Relaxed structures: RuAl2

Films of RuAl2 with (100) faces were cut to different thicknesses. Each has the bulk's composition, and bare surfaces. The in-plane lattice was held at the bulk's, and all atoms relaxed.

The (100) surface of RuAl2 (I4/mmm), 4.7 Å film, relaxed in PBE (GPAW):
9
Lattice="3.1544 0 0 0 8.475 0 0 0 16.1501" pbc="T T F"
Al 1.577 1.496 6.531
Al 1.577 6.979 6.531
Ru 1.577 4.238 6.609
Ru 0 0 8.075
Al 0 2.948 8.075
Al 0 5.527 8.075
Ru 1.577 4.238 9.541
Al 1.577 1.496 9.619
Al 1.577 6.979 9.619

The (100) surface of RuAl2 (I4/mmm), 6.3 Å film, relaxed in PBE (GPAW):
12
Lattice="3.1544 0 0 0 8.475 0 0 0 17.7252" pbc="T T F"
Al 1.577 1.554 6.519
Al 1.577 6.921 6.519
Ru 1.577 4.238 6.684
Ru 0 0 7.884
Al 0 2.951 8.136
Al 0 5.524 8.136
Al 1.577 1.287 9.589
Al 1.577 7.188 9.589
Ru 1.577 4.238 9.841
Ru 0 0 11.041
Al 0 2.683 11.206
Al 0 5.792 11.206

The (100) surface of RuAl2 (I4/mmm), 7.9 Å film, relaxed in PBE (GPAW):
15
Lattice="3.1544 0 0 0 8.475 0 0 0 19.3003" pbc="T T F"
Al 1.577 1.524 6.5
Al 1.577 6.951 6.5
Ru 1.577 4.238 6.619
Ru 0 0 7.958
Al 0 2.931 8.062
Al 0 5.544 8.062
Al 1.577 1.321 9.65
Ru 1.577 4.238 9.65
Al 1.577 7.154 9.65
Al 0 2.931 11.238
Al 0 5.544 11.238
Ru 0 0 11.342
Ru 1.577 4.238 12.681
Al 1.577 1.524 12.8
Al 1.577 6.951 12.8

The (100) surface of RuAl2 (I4/mmm), 9.5 Å film, relaxed in PBE (GPAW):
18
Lattice="3.1544 0 0 0 8.475 0 0 0 20.8754" pbc="T T F"
Al 1.577 1.523 6.525
Al 1.577 6.952 6.525
Ru 1.577 4.238 6.639
Ru 0 0 7.979
Al 0 2.936 8.074
Al 0 5.539 8.074
Al 1.577 1.347 9.614
Al 1.577 7.128 9.614
Ru 1.577 4.238 9.716
Ru 0 0 11.16
Al 0 2.89 11.261
Al 0 5.585 11.261
Al 1.577 1.301 12.801
Al 1.577 7.174 12.801
Ru 1.577 4.238 12.896
Ru 0 0 14.236
Al 0 2.715 14.351
Al 0 5.76 14.351
